Monoclinic In3Sn2 from first principles

The starting structure is that of In (I4/mmm), with 2/5 of the In replaced by Sn in one ordered arrangement.

VASP relaxed the cell in PBE, with PBE PAW potentials (In_d, Sn_d), a 450 eV cutoff, Gaussian smearing of 0.1 eV. A copy was also relaxed with the machine-learned potential PET-OMAD-S.

Computing times, on virtual CPUs of a shared server
Method | k-points | One run
PBE (VASP) | 8×8×11 | 4.1 min on 6 CPUs
PET-OMAD-S | n/a | under 1 s on 1 CPU
One run is the wall time to compute the 5-atom cell from scratch, at fixed geometry with those k-points, plus any analysis of its bands, orbitals and charges, which differs between methods.

The density of states is a broadened average over interpolated bands, and can be 20% or more from the value at the Fermi level itself.

The crystal is monoclinic (C2/m). Its primitive cell in JSON:
{"lattice_angstrom": [[8.7702, -2.3471, -0.0257], [8.7702, 2.3471, -0.0257], [-0.5497, 0.0, 3.3718]], "species": ["In", "In", "In", "Sn", "Sn"], "fractional": [[0.8013, 0.8013, 0.8013], [0.0, 0.0, 0.0], [0.1987, 0.1987, 0.1987], [0.397, 0.397, 0.3949], [0.603, 0.603, 0.6051]]}

Property | PBE | PET-OMAD-S
Formation energy (eV/atom) | 0.021 | −0.003
Volume per atom (Å³) | 27.75 | 25.95
Bulk modulus (GPa) | n/a | 45
Density of states at E_F (states/eV per atom) | 0.49 | n/a
Highest phonon at Γ (cm⁻¹) | 98 | 98

It has no band gap in PBE, and the states at the Fermi level are mainly Sn p and In p.

At 0 K, PBE finds no imaginary vibration at the zone centre. In PBE it is unstable against its elements.